Triclinic Os2Ru2GeSn3 from first principles

This crystal was derived from Ru4GeSi3 (R3; itself made from RuSi by substitution) by replacing Si by Sn, then replacing 50% of the Ru by Os in an ordered pattern.

Quantum ESPRESSO relaxed the cell in PBEsol, with GBRV 1.5 ultrasoft PBEsol pseudopotentials, cutoffs of 60 Ry for the orbitals and 480 Ry for the density, and Gaussian smearing of 0.02 eV. That geometry also served for the hybrid HSE06 (VASP). A copy was also relaxed with the machine-learned potential MACE-MPA-0.

Computing times, on virtual CPUs of a shared server
Method | k-points | One run
PBEsol (Quantum ESPRESSO) | 5×5×5 | 4.2 min on 8 CPUs
SCAN (VASP) | 5×5×5 | not given
HSE06 (VASP) | 3×3×3 | not given
MACE-MPA-0 | n/a | under 1 s on 1 CPU
One run is the wall time to compute the 8-atom cell from scratch, at fixed geometry with those k-points, plus any analysis of its bands, orbitals and charges, which differs between methods.

The HSE06 k-mesh misses a band edge, which was reached by a step of 0.21 eV along the PBEsol bands. Spin-orbit coupling is left out of the properties listed below, though the crystal holds Os.

{"space_group": "P1 (No. 1)", "abc_angstrom": [5.069, 5.081, 5.093], "angles": [91.14, 91.5, 91.19], "sites": [["Sn", "1a", 0.8396, 0.1654, 0.3368], ["Sn", "1a", 0.343, 0.8422, 0.1617], ["Sn", "1a", 0.1628, 0.3388, 0.8464], ["Ge", "1a", 0.6663, 0.6638, 0.6679], ["Os", "1a", 0.1257, 0.8542, 0.6355], ["Os", "1a", 0.368, 0.3722, 0.3751], ["Ru", "1a", 0.6379, 0.1236, 0.8508], ["Ru", "1a", 0.8566, 0.6397, 0.1259]]}

Method | Band gap (eV) | Formation energy (eV/atom) | Volume per atom (Å³) | Bulk modulus (GPa)
PBEsol | 0.02 | 0.130 | 16.38 | n/a
HSE06 | 0.38 | n/a | n/a | n/a
MACE-MPA-0 | n/a | 0.082 | 16.71 | 160

Local-orbital PBE in the program CP2K disagrees on the formation energy, giving 0.311 eV/atom.

At 0 K, MACE-MPA-0 finds no imaginary vibration in a supercell of 64 atoms. In PBEsol it is unstable against its elements.